Crystal record: CaMgPt2Al (I-4m2)

The starting structure is a calculated one from the Alexandria database (agm005018155).

How was it computed?
Structure relaxed by r2SCAN in our DFT code. Relaxed separately: PBEsol (our DFT code) and the machine-learned potential PET-OMat-S.

Computing times, on virtual CPUs of a shared AMD EPYC server
Method | k-points | One run
r2SCAN (our DFT code) | 9×9×9 | 85 s on 1 CPU
r2SCAN (VASP) | 9×9×9 | not given
PBEsol (our DFT code) | 9×9×9 | 56 s on 1 CPU
v2-sregTM (VASP) | 9×9×9 | not given
r2SCAN+D3(BJ) (our DFT code) | 9×9×9 | 1.7 min on 1 CPU
HSE06 (our DFT code) | 9×9×9 | 2.5 min on 8 CPUs
PET-OMat-S | n/a | under 1 s on 1 CPU
One run is the wall time to compute the 5-atom cell from scratch, at fixed geometry with those k-points, plus any analysis of its bands, orbitals and charges, which differs between methods.

The density of states is a broadened average over interpolated bands, and can be 20% or more from the value at the Fermi level itself.

Where are the atoms?
The crystal is tetragonal (I-4m2). Its primitive cell in JSON:
{"lattice_angstrom": [[0.0, -4.1128, 0.0], [-4.1128, 0.0, 0.0], [2.0564, -2.0564, -5.753]], "species": ["Mg", "Al", "Ca", "Pt", "Pt"], "fractional": [[0.25, 0.25, 0.5], [0.75, 0.75, 0.5], [0.0, 0.0, 0.0], [0.3849, 0.6151, 0.2302], [0.6151, 0.3849, 0.7698]]}

What does the calculation predict?
Formation energy (eV/atom): r2SCAN gives −0.972, PBEsol gives −0.850, PET-OMat-S gives −0.901
Volume per atom (Å³): r2SCAN gives 19.46, PBEsol gives 19.22, PET-OMat-S gives 19.89
Bulk modulus (GPa): PBEsol gives 97, PET-OMat-S gives 87
Density of states at E_F (states/eV per atom): r2SCAN gives 0.39, PBEsol gives 0.40
Highest phonon at Γ (cm⁻¹): PBEsol gives 339, PET-OMat-S gives 326

It has no band gap in r2SCAN. It has none in HSE06 either.

What is known of its stability?
At 0 K, PBEsol finds no imaginary vibration at the zone centre.